Relaxed structures: In3Al2P4Sb

Films of In3Al2P4Sb with (11-20) faces were cut to different thicknesses. Each has the bulk's composition, and bare surfaces. Indices refer to the conventional cell of the ordered crystal (R3m). The in-plane lattice was held at the bulk's, and all atoms relaxed.

The (11-20) surface of In3Al2P4Sb (R3m), 4.1 Å film, relaxed in HSE06:
20
Lattice="17.1366 0.0004 0 -1.0043 7.1144 0 0 0 15.0679" pbc="T T F"
Sb 7.147 4.5 6.055
P 4.288 1.606 6.272
P 14.286 3.022 6.273
P 0.219 5.858 6.271
P 11.133 0.212 6.547
Al 6.323 2.251 7.197
In 16.526 3.68 7.219
In 2.456 6.538 7.21
In 13.426 0.902 7.302
Al 9.392 5.226 7.257
In 17.029 0.123 7.849
Al 9.895 1.668 7.811
In 12.924 4.459 7.766
In 2.958 2.981 7.858
Al 5.821 5.809 7.871
P 10.631 3.769 8.521
P 0.721 2.3 8.797
P 3.786 5.163 8.796
P 13.784 6.579 8.795
Sb 7.65 0.943 9.013

The (11-20) surface of In3Al2P4Sb (R3m), 4.1 Å film, relaxed in PBEsol:
20
Lattice="17.0826 0 0 -1.0013 7.093 0 0 0 15.0679" pbc="T T F"
Sb 7.139 4.463 6.034
P 4.285 1.587 6.264
P 14.237 3.025 6.263
P 0.222 5.835 6.263
P 11.097 0.217 6.517
Al 6.307 2.24 7.228
In 16.467 3.673 7.238
In 2.445 6.515 7.234
In 13.374 0.915 7.31
Al 9.355 5.222 7.276
In 16.968 0.127 7.83
Al 9.855 1.675 7.792
In 2.945 2.968 7.834
In 12.874 4.461 7.758
Al 5.806 5.787 7.84
P 10.596 3.764 8.551
P 0.723 2.288 8.805
P 3.785 5.133 8.804
P 13.737 6.572 8.804
Sb 7.639 0.917 9.034

The (11-20) surface of In3Al2P4Sb (R3m), 4.1 Å film, relaxed in r2SCAN:
20
Lattice="17.1538 0.0005 0 -1.0052 7.1211 0 0 0 15.0679" pbc="T T F"
Sb 7.151 4.513 6.059
P 4.289 1.612 6.269
P 14.306 3.017 6.268
P 0.22 5.859 6.265
P 11.147 0.207 6.556
Al 6.325 2.259 7.191
In 16.544 3.682 7.223
In 2.453 6.55 7.214
In 13.444 0.9 7.309
Al 9.404 5.227 7.256
In 17.047 0.121 7.845
Al 9.906 1.667 7.812
In 12.941 4.46 7.759
In 2.956 2.99 7.854
Al 5.822 5.82 7.877
P 10.645 3.768 8.512
P 0.723 2.298 8.803
P 3.786 5.172 8.799
P 13.804 6.578 8.8
Sb 7.653 0.953 9.009

The (11-20) surface of In3Al2P4Sb (R3m), 6.2 Å film, relaxed in HSE06:
30
Lattice="17.1366 0.0004 0 -1.0043 7.1144 0 0 0 17.1359" pbc="T T F"
Sb 7.044 4.698 6.109
P 4.061 1.825 6.273
P 14.087 3.201 6.274
P 0.047 6.054 6.267
P 11.038 0.274 6.502
Al 6.266 2.289 6.802
In 16.498 3.698 6.823
In 2.447 6.562 6.815
In 13.461 0.845 6.86
Al 9.494 5.16 7.009
Sb 7.655 0.921 8.568
Al 10.307 1.261 8.568
P 0.66 2.356 8.568
In 3.219 2.714 8.568
P 10.633 3.736 8.568
In 13.215 4.099 8.568
P 3.748 5.225 8.568
Al 6.133 5.433 8.568
P 13.786 6.605 8.568
In -0.797 6.937 8.568
Al 9.494 5.16 10.127
In 13.461 0.845 10.275
Al 6.266 2.289 10.334
In 16.498 3.698 10.313
In 2.447 6.562 10.321
P 11.038 0.274 10.634
P 4.061 1.825 10.863
P 14.087 3.201 10.862
P 0.047 6.054 10.869
Sb 7.044 4.698 11.027

The (11-20) surface of In3Al2P4Sb (R3m), 6.2 Å film, relaxed in PBEsol:
30
Lattice="17.0826 0 0 -1.0013 7.093 0 0 0 17.1359" pbc="T T F"
Sb 7.02 4.694 6.096
P 4.03 1.829 6.263
P 14.031 3.203 6.266
P 0.041 6.045 6.256
P 10.998 0.278 6.487
Al 6.238 2.29 6.82
In 16.437 3.693 6.839
In 2.437 6.545 6.831
In 13.42 0.85 6.876
Al 9.461 5.148 7.024
Sb 7.645 0.903 8.568
Al 10.298 1.242 8.568
P 0.661 2.338 8.568
In 3.215 2.691 8.568
P 10.606 3.71 8.568
In 13.183 4.074 8.568
P 3.753 5.197 8.568
Al 6.139 5.385 8.568
P 13.754 6.578 8.568
In -0.777 6.899 8.568
Al 9.461 5.148 10.112
In 13.42 0.85 10.26
Al 6.238 2.29 10.316
In 16.437 3.693 10.297
In 2.437 6.545 10.305
P 10.998 0.278 10.649
P 4.03 1.829 10.873
P 14.031 3.203 10.87
P 0.041 6.045 10.879
Sb 7.02 4.694 11.04

The (11-20) surface of In3Al2P4Sb (R3m), 6.2 Å film, relaxed in r2SCAN:
30
Lattice="17.1538 0.0005 0 -1.0052 7.1211 0 0 0 17.1359" pbc="T T F"
Sb 7.054 4.705 6.104
P 4.064 1.826 6.268
P 14.096 3.208 6.266
P 0.046 6.059 6.259
P 11.05 0.276 6.503
Al 6.27 2.293 6.788
In 16.511 3.7 6.817
In 2.452 6.564 6.812
In 13.474 0.847 6.859
Al 9.505 5.168 7
Sb 7.663 0.929 8.568
Al 10.321 1.27 8.568
P 0.659 2.353 8.568
In 3.219 2.709 8.568
P 10.642 3.747 8.568
In 13.23 4.099 8.568
P 3.759 5.221 8.568
Al 6.14 5.443 8.568
P 13.803 6.607 8.568
In -0.792 6.937 8.568
Al 9.505 5.168 10.136
In 13.474 0.847 10.277
Al 6.27 2.293 10.348
In 16.511 3.7 10.319
In 2.452 6.564 10.324
P 11.05 0.276 10.633
P 4.064 1.826 10.868
P 14.096 3.208 10.87
P 0.046 6.059 10.876
Sb 7.054 4.705 11.032

The (11-20) surface of In3Al2P4Sb (R3m), 8.3 Å film, relaxed in HSE06:
40
Lattice="17.1366 0.0004 0 -1.0043 7.1144 0 0 0 19.2038" pbc="T T F"
Sb 7.068 4.693 5.999
P 4.085 1.814 6.232
P 14.105 3.183 6.24
P 0.011 6.051 6.232
P 11.023 0.291 6.595
Al 6.257 2.346 6.859
In 16.47 3.73 6.935
In 2.375 6.604 6.903
In 13.422 0.899 7.025
Al 9.409 5.207 7.155
Al 6.026 5.528 8.324
In 3.188 2.765 8.429
In 13.159 4.168 8.405
In -0.876 7.004 8.434
Sb 7.608 0.976 8.636
Al 10.254 1.348 8.559
P 0.651 2.39 8.615
P 10.606 3.797 8.63
P 3.682 5.266 8.589
P 13.731 6.644 8.664
P 14.233 3.087 10.54
P 11.108 0.24 10.574
P 4.184 1.709 10.615
Sb 7.106 4.533 10.568
Al 9.752 4.905 10.645
P 0.149 5.947 10.588
In 13.661 0.611 10.799
In -0.374 3.447 10.77
In 2.686 6.322 10.775
Al 6.528 1.971 10.88
Al 9.911 1.65 12.049
In 12.92 4.456 12.178
In 16.972 0.173 12.269
In 2.877 3.047 12.301
Al 5.755 5.903 12.344
P 10.521 3.848 12.609
P 0.513 2.494 12.972
P 3.583 5.371 12.972
P 13.603 6.74 12.964
Sb 7.57 1.136 13.204

The (11-20) surface of In3Al2P4Sb (R3m), 8.3 Å film, relaxed in PBEsol:
40
Lattice="17.0826 0 0 -1.0013 7.093 0 0 0 19.2038" pbc="T T F"
Sb 7.048 4.68 5.975
P 4.066 1.818 6.232
P 14.057 3.178 6.233
P -0.002 6.04 6.228
P 10.979 0.295 6.587
Al 6.234 2.352 6.893
In 2.352 6.596 6.932
In 16.412 3.726 6.966
In 13.376 0.904 7.056
Al 9.363 5.196 7.189
Al 6.019 5.496 8.302
In 3.185 2.751 8.436
In 13.123 4.149 8.404
In -0.87 6.978 8.439
Al 10.234 1.338 8.568
P 0.656 2.377 8.625
P 10.579 3.774 8.638
P 3.678 5.246 8.595
Sb 7.593 0.964 8.656
P 13.691 6.618 8.676
P 14.191 3.072 10.528
Sb 7.093 4.51 10.548
P 11.079 0.228 10.566
P 4.179 1.7 10.609
Al 9.733 4.885 10.636
P 0.155 5.924 10.578
In 13.623 0.602 10.8
In -0.369 3.431 10.765
In 2.685 6.297 10.768
Al 6.519 1.95 10.901
Al 9.864 1.649 12.014
In 12.876 4.451 12.148
In 16.912 0.179 12.238
In 2.853 3.05 12.272
Al 5.733 5.898 12.311
P 10.478 3.841 12.617
P 0.499 2.494 12.976
P 3.565 5.364 12.972
P 13.556 6.724 12.971
Sb 7.548 1.133 13.229

The (11-20) surface of In3Al2P4Sb (R3m), 8.3 Å film, relaxed in r2SCAN:
40
Lattice="17.1538 0.0005 0 -1.0052 7.1211 0 0 0 19.2038" pbc="T T F"
Sb 7.075 4.704 6
P 4.087 1.819 6.225
P 14.115 3.187 6.232
P 0.006 6.058 6.225
P 11.036 0.291 6.598
Al 6.263 2.35 6.842
In 16.483 3.734 6.933
In 2.373 6.611 6.902
In 13.44 0.899 7.022
Al 9.427 5.209 7.14
Al 6.034 5.537 8.33
In 3.192 2.763 8.43
In 13.171 4.168 8.404
In -0.876 7.007 8.435
Sb 7.614 0.983 8.623
Al 10.263 1.352 8.559
P 0.653 2.389 8.612
P 10.613 3.802 8.626
P 3.69 5.267 8.587
P 13.746 6.647 8.662
P 14.248 3.086 10.542
P 11.116 0.241 10.578
P 4.193 1.706 10.617
Sb 7.112 4.544 10.581
Al 9.761 4.913 10.645
P 0.15 5.949 10.591
In 13.674 0.608 10.799
In -0.373 3.447 10.769
In 2.69 6.323 10.774
Al 6.536 1.976 10.874
Al 9.929 1.648 12.063
In 12.937 4.46 12.182
In 16.986 0.174 12.271
In 2.876 3.051 12.302
Al 5.761 5.91 12.362
P 10.534 3.852 12.606
P 0.508 2.498 12.979
P 3.584 5.379 12.978
P 13.612 6.747 12.971
Sb 7.578 1.143 13.204
